Monoclinic MoMnF5 from first principles

The starting structure is a calculated one from the Alexandria database (agm005748854).

How was it computed?
r2SCAN: meta-GGA DFT (VASP), gave the structure
G0W0@r2SCAN: many-body GW (VASP), at the r2SCAN geometry
PBEsol: plane-wave DFT (GPAW), relaxed for itself

Computing times, on virtual CPUs of a shared Intel Xeon server
Method | k-points | One run
r2SCAN (VASP) | 5×5×4 | not given
r2SCAN (GPAW) | 5×5×4 | 8.2 min on 8 CPUs
PBEsol (GPAW) | 5×5×4 | 3.6 min on 8 CPUs
rMS-RPBEl (VASP) | 5×5×4 | not given
HSE06 (VASP) | 3×3×2 | not given
G0W0@r2SCAN (VASP) | 2×2×2 | not given
evGW0@r2SCAN (VASP) | 2×2×2 | not given
PBEsol+DMFT (w2dynamics) | 6×6×6 | not given
One run is the wall time to compute the 14-atom cell from scratch, at fixed geometry with those k-points, plus any analysis of its bands, orbitals and charges, which differs between methods. DMFT's k-points and times are for primitive cells, which can have fewer atoms, and one run covers its bands and all the iterations of its loop.

The G0W0@r2SCAN gap is rough, as its basis and k-mesh aren't fully converged. The formation energy's elemental references include antiferromagnetic fcc Mn. Bulk MoMnF5 was computed with one antiparallel order, which can lower its symmetry. At its relaxed geometry under PBEsol, the parallel order ends about 60 meV per magnetic atom higher, and no other order was tried.

What does the calculation predict?
Property | r2SCAN | G0W0@r2SCAN | PBEsol
Band gap (eV) | 2.05 | 4.61 | 0.98
Formation energy (eV/atom) | −2.710 | n/a | −2.145
Spin moment per atom (μB) | 0.29 | n/a | 0.29
Volume per atom (Å³) | 14.33 | n/a | 14.21
Harmonic-mean electron mass (m_e) | 1.520 | n/a | 1.579
Harmonic-mean hole mass (m_e) | 3.71 | n/a | 3.27

In r2SCAN the valence edge is mainly Mo d; the conduction edge is mainly Mo d. The self-consistent evGW0@r2SCAN in the program VASP gives a band gap of 5.20 eV. Dynamical mean-field theory (PBEsol+DMFT in w2dynamics; U = 6.8 eV and J = 0.76 eV on Mn d; U = 3.7 eV and J = 0.53 eV on Mo d; a static U of 12 eV on F p) describes the paramagnet at 600 K. Such results depend on U and J, and a gap is typically 0.6 eV off. The paramagnet is an insulator, whose states are 90% Mn and Mo d just below the gap and 94% just above. It has a gap of about 3.2 eV and unscreened d moments of up to 4.9 μB.

Where are the atoms?
Monoclinic, C2/c (No. 15), with a = 8.813 Å, b = 6.563 Å, c = 7.633 Å, β = 114.7°
F 4e (0, 0.124, 1/4), 8f (0.479, 0.194, 0.039), 8f (0.250, 0.046, 0.639)
Mn 4e (0, 0.473, 1/4)
Mo 4a (0, 0, 0)